Relaxed structures: ScZr2Ga6

In ScZr2Ga6, every Ga atom was replaced by Al or Ge. Each began in the structure of ScZr2Ga6, and the atoms and the lattice relaxed within its symmetry.

ScZr2Ga6 (P6/mmm), relaxed in PBEsol:
{"group": "P6/mmm", "cell": {"a": 7.122, "c": 3.553}, "sites": [["Ga", "6k", 0, 0.3334, 0.5], ["Sc", "1a", 0, 0, 0], ["Zr", "2c", "1/3", "2/3", 0]]}

ScZr2Al6 (P6/mmm), unstable to distortion according to a learned potential, relaxed in PBEsol:
{"group": "P6/mmm", "cell": {"a": 7.668, "c": 3.135}, "sites": [["Al", "6k", 0, 0.3328, 0.5], ["Sc", "1a", 0, 0, 0], ["Zr", "2c", "1/3", "2/3", 0]]}

ScZr2Ge6 (P6/mmm), unstable to distortion according to a learned potential, relaxed in PBEsol:
{"group": "P6/mmm", "cell": {"a": 7.461, "c": 3.477}, "sites": [["Ge", "6k", 0, 0.3342, 0.5], ["Sc", "1a", 0, 0, 0], ["Zr", "2c", "1/3", "2/3", 0]]}

ScZr2Al6 (P6/mmm), held on the lattice of ScZr2Ga6, relaxed in r2SCAN:
{"group": "P6/mmm", "cell": {"a": 7.101, "c": 3.674}, "sites": [["Al", "6k", 0, 0.3337, 0.5], ["Sc", "1a", 0, 0, 0], ["Zr", "2c", "1/3", "2/3", 0]]}

ScZr2Al6 (P6/mmm), held on the lattice of ScZr2Ga6, relaxed in PBEsol:
{"group": "P6/mmm", "cell": {"a": 7.122, "c": 3.553}, "sites": [["Al", "6k", 0, 0.3334, 0.5], ["Sc", "1a", 0, 0, 0], ["Zr", "2c", "1/3", "2/3", 0]]}
